Relaxed structures: YNi2B2C

A uniaxial stress strained YNi2B2C along [001]. Positive strain is tensile. Indices refer to the conventional cell of the ordered crystal (I4/mmm). The atoms and the rest of the lattice relaxed, so that the only stress is the imposed one.

YNi2B2C (I4/mmm), -1% uniaxial strain along [001], relaxed in PBE (ABINIT):
{"group": "I4/mmm", "cell": {"a": 3.558, "c": 10.295}, "sites": [["B", "4e", 0, 0, 0.1448], ["C", "2a", 0, 0, 0], ["Ni", "4d", 0, 0.5, 0.25], ["Y", "2b", 0, 0, 0.5]]}

YNi2B2C (I4/mmm), -2% uniaxial strain along [001], relaxed in PBE (ABINIT):
{"group": "I4/mmm", "cell": {"a": 3.571, "c": 10.191}, "sites": [["B", "4e", 0, 0, 0.146], ["C", "2a", 0, 0, 0], ["Ni", "4d", 0, 0.5, 0.25], ["Y", "2b", 0, 0, 0.5]]}

YNi2B2C (I4/mmm), -3% uniaxial strain along [001], relaxed in PBE (ABINIT):
{"group": "I4/mmm", "cell": {"a": 3.584, "c": 10.087}, "sites": [["B", "4e", 0, 0, 0.1473], ["C", "2a", 0, 0, 0], ["Ni", "4d", 0, 0.5, 0.25], ["Y", "2b", 0, 0, 0.5]]}

YNi2B2C (I4/mmm), -3% uniaxial strain along [001], other dimensions held, relaxed in PBE (ABINIT):
{"group": "I4/mmm", "cell": {"a": 3.546, "c": 10.087}, "sites": [["B", "4e", 0, 0, 0.1468], ["C", "2a", 0, 0, 0], ["Ni", "4d", 0, 0.5, 0.25], ["Y", "2b", 0, 0, 0.5]]}
